Relaxed structures from a DFT study of a vacancy on In's site in InP (F-43m)

They can include metastable forms, forms that only their symmetry keeps from distorting, and reference structures, such as a clean host or a free molecule. Many lattices were held, and may come from another functional.

A supercell with the defect (31 In and 32 P atoms, charge -3), relaxed in r2SCAN:
63
Lattice="0 11.8937 0 -11.8937 0 0 0 0 11.8937" pbc="T T T"
In -5.948 -0.001 -0.001
In -5.948 5.946 -0.001
In -0.001 5.946 -0.001
In -9.006 2.888 0.084
In -2.89 9.004 0.085
P -10.574 1.32 1.32
P -1.321 10.573 1.32
P -4.435 1.481 1.481
P -1.483 4.433 1.482
P -7.444 4.45 1.476
P -4.452 7.442 1.476
P -10.413 7.459 1.481
P -7.461 10.411 1.482
In -9.006 0.084 2.889
In -11.81 2.889 2.889
In -0.086 9.004 2.889
In -2.89 11.808 2.888
In -5.943 2.956 2.957
In -2.958 5.941 2.957
In -8.938 5.951 2.956
In -5.952 8.936 2.957
P -1.483 1.482 4.433
P -10.412 10.411 4.433
P -7.444 1.476 4.451
P -10.418 4.45 4.45
P -4.458 4.456 4.456
P -7.438 7.436 4.456
P -1.478 7.442 4.45
P -4.452 10.416 4.45
In -5.948 -0.001 5.946
In -0.002 -0.001 5.946
In -2.958 2.957 5.942
In -5.948 5.946 5.946
In -0.001 5.946 5.946
In -8.937 8.936 5.942
In -8.938 2.956 5.951
In -2.958 8.936 5.951
P -4.452 1.476 7.442
P -7.438 4.456 7.437
P -1.478 4.45 7.442
P -10.418 7.442 7.442
P -4.458 7.436 7.436
P -7.443 10.416 7.442
P -10.413 1.481 7.459
P -1.483 10.411 7.46
In -5.952 2.957 8.936
In -8.937 5.942 8.936
In -2.958 5.951 8.936
In -5.943 8.936 8.936
In -2.889 0.085 9.005
In -0.086 2.889 9.004
In -11.809 9.004 9.004
In -9.005 11.809 9.004
P -7.461 1.482 10.411
P -10.412 4.433 10.411
P -4.452 4.451 10.416
P -7.444 7.442 10.416
P -1.483 7.46 10.411
P -4.435 10.411 10.411
P -1.32 1.32 10.573
P -10.574 10.573 10.573
In -2.89 2.888 11.808
In -9.005 9.004 11.808

A supercell with the defect (107 In and 108 P atoms, charge -3), relaxed in r2SCAN:
215
Lattice="0 17.8406 0 -17.8406 0 0 0 0 17.8406" pbc="T T T"
In -11.938 0 0
In -5.902 0 0
In -8.92 2.964 0
In -11.91 5.931 0.005
In 0 5.902 0
In -14.877 8.92 0
In -8.92 8.92 0
In -2.964 8.92 0
In -5.931 11.91 0.005
In 0 11.938 0
In -8.92 14.877 0
In -14.967 2.873 0.092
In -2.873 14.967 0.092
P -16.542 1.299 1.299
P -1.299 16.542 1.299
P -10.417 1.483 1.483
P -4.418 1.481 1.481
P -13.399 4.442 1.472
P -1.481 4.418 1.481
P -7.427 4.453 1.487
P -16.358 7.424 1.483
P -10.41 7.43 1.484
P -4.453 7.427 1.487
P -13.388 10.413 1.487
P -7.43 10.41 1.484
P -1.483 10.417 1.483
P -16.36 13.422 1.481
P -10.413 13.388 1.487
P -4.442 13.399 1.472
P -13.422 16.36 1.481
P -7.424 16.358 1.483
In -14.967 0.092 2.873
In -17.749 2.873 2.873
In -5.913 2.947 2.947
In -2.947 5.913 2.947
In -14.893 11.928 2.947
In -11.928 14.893 2.947
In -0.092 14.967 2.873
In -2.873 17.749 2.873
In -8.92 0 2.964
In -11.914 2.97 2.97
In -14.871 5.926 2.97
In -8.918 5.939 2.967
In -11.901 8.922 2.967
In -5.939 8.918 2.967
In 0 8.92 2.964
In -8.922 11.902 2.967
In -2.97 11.914 2.97
In -5.926 14.871 2.97
P -13.399 1.472 4.442
P -1.481 1.481 4.418
P -16.369 4.442 4.442
P -1.472 13.399 4.442
P -16.36 16.36 4.418
P -4.442 16.369 4.442
P -7.427 1.487 4.453
P -10.409 4.457 4.457
P -4.454 4.454 4.454
P -13.384 7.432 4.457
P -7.432 7.432 4.457
P -1.487 7.427 4.453
P -16.353 10.413 4.453
P -10.409 10.409 4.457
P -4.457 10.409 4.457
P -13.386 13.386 4.454
P -7.432 13.384 4.457
P -10.413 16.353 4.453
In -11.91 0.005 5.931
In 0 0 5.902
In -2.947 2.947 5.913
In -14.871 2.97 5.926
In -8.918 2.967 5.939
In -17.835 5.931 5.931
In -11.898 5.943 5.943
In -5.938 5.938 5.938
In -14.874 8.922 5.939
In -8.92 8.92 5.942
In -2.967 8.918 5.939
In -11.903 11.903 5.938
In -5.943 11.898 5.943
In -0.005 11.91 5.931
In -14.893 14.893 5.913
In -8.922 14.874 5.939
In -2.97 14.871 5.926
In -5.931 17.835 5.931
P -16.358 1.483 7.424
P -10.41 1.484 7.43
P -4.453 1.487 7.427
P -13.384 4.457 7.432
P -7.432 4.457 7.432
P -1.487 4.453 7.427
P -16.357 7.43 7.43
P -10.408 7.433 7.433
P -4.457 7.432 7.432
P -13.383 10.409 7.432
P -7.433 10.408 7.433
P -1.484 10.41 7.43
P -16.353 13.388 7.427
P -10.409 13.383 7.432
P -4.457 13.384 7.432
P -13.388 16.353 7.427
P -7.43 16.357 7.43
P -1.483 16.358 7.424
In -14.877 0 8.92
In -8.92 0 8.92
In -2.964 0 8.92
In -11.901 2.967 8.922
In -5.939 2.967 8.918
In 0 2.964 8.92
In -14.874 5.939 8.922
In -8.92 5.942 8.92
In -2.967 5.939 8.918
In -11.899 8.92 8.92
In -5.942 8.92 8.92
In 0 8.92 8.92
In -14.874 11.902 8.918
In -8.92 11.899 8.92
In -2.967 11.902 8.922
In -11.901 14.874 8.918
In -5.939 14.874 8.922
In 0 14.877 8.92
P -13.388 1.487 10.413
P -7.43 1.484 10.41
P -1.483 1.483 10.417
P -16.353 4.453 10.413
P -10.409 4.457 10.409
P -4.457 4.457 10.409
P -13.383 7.432 10.409
P -7.433 7.433 10.408
P -1.484 7.43 10.41
P -16.357 10.41 10.41
P -10.408 10.408 10.408
P -4.457 10.409 10.409
P -13.384 13.384 10.409
P -7.432 13.383 10.409
P -1.487 13.388 10.413
P -16.358 16.358 10.417
P -10.41 16.357 10.41
P -4.453 16.353 10.413
In -5.931 0.005 11.91
In 0 0 11.938
In -14.893 2.947 11.928
In -8.922 2.967 11.902
In -2.97 2.97 11.914
In -11.903 5.938 11.903
In -5.943 5.943 11.898
In -0.005 5.931 11.91
In -14.874 8.918 11.902
In -8.92 8.92 11.899
In -2.967 8.922 11.902
In -17.835 11.91 11.91
In -11.898 11.898 11.898
In -5.938 11.903 11.903
In -14.871 14.871 11.914
In -8.918 14.874 11.902
In -2.947 14.893 11.928
In -11.91 17.835 11.91
P -16.36 1.481 13.422
P -10.413 1.487 13.388
P -4.442 1.472 13.399
P -1.472 4.442 13.399
P -13.386 4.454 13.386
P -7.432 4.457 13.384
P -16.353 7.427 13.388
P -10.409 7.432 13.383
P -4.457 7.432 13.384
P -13.384 10.409 13.384
P -7.432 10.409 13.383
P -1.487 10.413 13.388
P -16.369 13.399 13.399
P -10.409 13.384 13.384
P -4.454 13.386 13.386
P -13.399 16.369 13.399
P -7.427 16.353 13.388
P -1.481 16.36 13.422
In -8.92 0 14.877
In -11.928 2.947 14.893
In -5.926 2.97 14.871
In -14.893 5.913 14.893
In -8.922 5.939 14.874
In -2.97 5.926 14.871
In -11.901 8.918 14.874
In -5.939 8.922 14.874
In 0 8.92 14.877
In -14.871 11.914 14.871
In -8.918 11.902 14.874
In -2.947 11.928 14.893
In -11.914 14.871 14.871
In -5.913 14.893 14.893
In -2.873 0.092 14.967
In -0.092 2.873 14.967
In -17.749 14.967 14.967
In -14.967 17.749 14.967
P -13.422 1.481 16.36
P -7.424 1.483 16.358
P -16.36 4.418 16.36
P -4.442 4.442 16.369
P -10.413 4.453 16.353
P -13.388 7.427 16.353
P -7.43 7.43 16.357
P -1.483 7.424 16.358
P -16.358 10.417 16.358
P -10.41 10.41 16.357
P -4.453 10.413 16.353
P -13.399 13.399 16.369
P -7.427 13.388 16.353
P -1.481 13.422 16.36
P -10.417 16.358 16.358
P -4.418 16.36 16.36
P -1.299 1.299 16.541
P -16.542 16.542 16.541
In -2.873 2.873 17.749
In -14.967 14.967 17.749
In -5.931 5.931 17.835
In -11.91 11.91 17.835

A supercell with the defect (31 In and 32 P atoms, charge -3), relaxed in HSE06 with r2SCAN's correction to the forces for the k-mesh:
63
Lattice="0 11.8446 0 -11.8446 0 0 0 0 11.8446" pbc="T T T"
In -5.924 -0.001 0
In -5.924 5.921 -0.001
In -0.001 5.921 0
In -8.965 2.879 0.084
In -2.881 8.963 0.087
P -10.521 1.323 1.32
P -1.323 10.521 1.324
P -4.416 1.476 1.476
P -7.41 4.435 1.47
P -1.475 4.417 1.476
P -10.368 7.429 1.475
P -4.434 7.41 1.471
P -7.427 10.369 1.476
In -8.966 0.083 2.881
In -11.761 2.878 2.88
In -5.919 2.945 2.946
In -8.9 5.926 2.946
In -2.947 5.916 2.947
In -5.928 8.898 2.947
In -0.086 8.963 2.882
In -2.882 11.759 2.882
P -7.41 1.472 4.433
P -1.476 1.477 4.416
P -10.372 4.434 4.432
P -4.438 4.438 4.438
P -7.406 7.407 4.438
P -1.472 7.41 4.434
P -10.368 10.369 4.416
P -4.434 10.373 4.434
In -5.923 0 5.923
In -0.001 -0.001 5.923
In -8.899 2.945 5.927
In -2.946 2.945 5.919
In -5.923 5.922 5.922
In 0 5.921 5.923
In -8.9 8.899 5.919
In -2.947 8.898 5.929
P -10.367 1.478 7.426
P -4.432 1.472 7.411
P -7.405 4.44 7.405
P -1.471 4.435 7.41
P -10.373 7.413 7.41
P -4.438 7.407 7.406
P -7.41 10.374 7.41
P -1.475 10.369 7.428
In -5.926 2.945 8.899
In -8.899 5.918 8.899
In -2.946 5.927 8.9
In -5.918 8.899 8.9
In -2.878 0.084 8.968
In -0.084 2.88 8.965
In -11.76 8.966 8.967
In -8.965 11.761 8.965
P -7.426 1.478 10.367
P -10.366 4.419 10.367
P -4.432 4.434 10.372
P -7.41 7.413 10.372
P -1.475 7.43 10.368
P -4.415 10.369 10.368
P -1.318 1.324 10.523
P -10.521 10.526 10.522
In -2.88 2.878 11.762
In -8.966 8.964 11.762

A supercell with the defect (31 In and 32 P atoms, charge -3), relaxed in PBEsol with r2SCAN's correction to the forces for the k-mesh:
63
Lattice="0 11.8636 0 -11.8636 0 0 0 0 11.8636" pbc="T T T"
In -5.933 -0.001 0.001
In -5.933 5.931 0.001
In -0.001 5.931 0.001
In -8.996 2.868 0.091
In -2.87 8.994 0.091
P -10.59 1.273 1.272
P -1.271 10.592 1.272
P -4.416 1.478 1.476
P -7.43 4.434 1.469
P -1.476 4.418 1.476
P -10.386 7.447 1.476
P -4.432 7.432 1.469
P -7.445 10.388 1.476
In -8.996 0.089 2.87
In -11.774 2.868 2.87
In -5.928 2.947 2.949
In -8.916 5.936 2.949
In -2.949 5.926 2.949
In -5.938 8.914 2.949
In -0.091 8.994 2.87
In -2.87 11.772 2.87
P -7.43 1.471 4.432
P -1.476 1.478 4.416
P -10.393 4.434 4.432
P -4.443 4.445 4.443
P -7.418 7.42 4.443
P -1.469 7.432 4.432
P -10.386 10.388 4.416
P -4.432 10.395 4.432
In -5.933 -0.001 5.933
In -0.001 -0.001 5.933
In -8.916 2.947 5.938
In -2.949 2.947 5.928
In -5.933 5.931 5.933
In -0.001 5.931 5.933
In -8.916 8.914 5.928
In -2.949 8.914 5.938
P -10.386 1.478 7.445
P -4.432 1.471 7.43
P -7.418 4.445 7.418
P -1.469 4.434 7.43
P -10.393 7.432 7.43
P -4.443 7.42 7.418
P -7.43 10.395 7.43
P -1.476 10.388 7.445
In -5.938 2.947 8.916
In -8.916 5.926 8.916
In -2.949 5.936 8.916
In -5.928 8.914 8.916
In -2.87 0.089 8.996
In -0.091 2.868 8.996
In -11.774 8.994 8.996
In -8.996 11.772 8.996
P -7.445 1.478 10.386
P -10.386 4.418 10.386
P -4.432 4.434 10.393
P -7.43 7.432 10.393
P -1.476 7.447 10.386
P -4.416 10.388 10.386
P -1.271 1.273 10.59
P -10.59 10.592 10.59
In -2.87 2.868 11.774
In -8.996 8.994 11.774
